Relaxed structures: B3PSb2

Biaxial strain was applied to B3PSb2 in the (0001) plane. Positive strain is tensile. Indices refer to the conventional cell of the ordered crystal (P3m1). On the cubic axes of the simpler crystal in which P and Sb aren't told apart, (0001) is of the type {111}. The atoms and the rest of the lattice relaxed, so that the only stress is the imposed one.

B3PSb2 (P3m1), relaxed in PBEsol (VASP):
{"group": "P3m1", "cell": {"a": 3.544, "c": 8.7}, "sites": [["B", "1a", 0, 0, 0.002], ["B", "1b", "1/3", "2/3", 0.3556], ["B", "1c", "2/3", "1/3", 0.6458], ["P", "1b", "1/3", "2/3", 0.5777], ["Sb", "1a", 0, 0, 0.2604], ["Sb", "1c", "2/3", "1/3", 0.9084]]}

B3PSb2 (P3m1), -1% biaxial strain in the (0001) plane, relaxed in PBEsol (VASP):
{"group": "P3m1", "cell": {"a": 3.509, "c": 8.725}, "sites": [["B", "1a", 0, 0, 0.0027], ["B", "1b", "1/3", "2/3", 0.3565], ["B", "1c", "2/3", "1/3", 0.6457], ["P", "1b", "1/3", "2/3", 0.5776], ["Sb", "1a", 0, 0, 0.2598], ["Sb", "1c", "2/3", "1/3", 0.9076]]}

B3PSb2 (P3m1), +1% biaxial strain in the (0001) plane, relaxed in PBEsol (VASP):
{"group": "P3m1", "cell": {"a": 3.58, "c": 8.675}, "sites": [["B", "1a", 0, 0, 0.0013], ["B", "1b", "1/3", "2/3", 0.3548], ["B", "1c", "2/3", "1/3", 0.646], ["P", "1b", "1/3", "2/3", 0.5778], ["Sb", "1a", 0, 0, 0.2609], ["Sb", "1c", "2/3", "1/3", 0.9092]]}

B3PSb2 (P3m1), +2% biaxial strain in the (0001) plane, relaxed in PBEsol (VASP):
{"group": "P3m1", "cell": {"a": 3.615, "c": 8.652}, "sites": [["B", "1a", 0, 0, 0.0007], ["B", "1b", "1/3", "2/3", 0.354], ["B", "1c", "2/3", "1/3", 0.6461], ["P", "1b", "1/3", "2/3", 0.5779], ["Sb", "1a", 0, 0, 0.2614], ["Sb", "1c", "2/3", "1/3", 0.9099]]}

B3PSb2 (P3m1), +2% biaxial strain in the (0001) plane, other dimensions held, relaxed in PBEsol (VASP):
{"group": "P3m1", "cell": {"a": 3.615, "c": 8.7}, "sites": [["B", "1a", 0, 0, 0.0009], ["B", "1b", "1/3", "2/3", 0.3543], ["B", "1c", "2/3", "1/3", 0.6462], ["P", "1b", "1/3", "2/3", 0.5776], ["Sb", "1a", 0, 0, 0.2612], ["Sb", "1c", "2/3", "1/3", 0.9097]]}
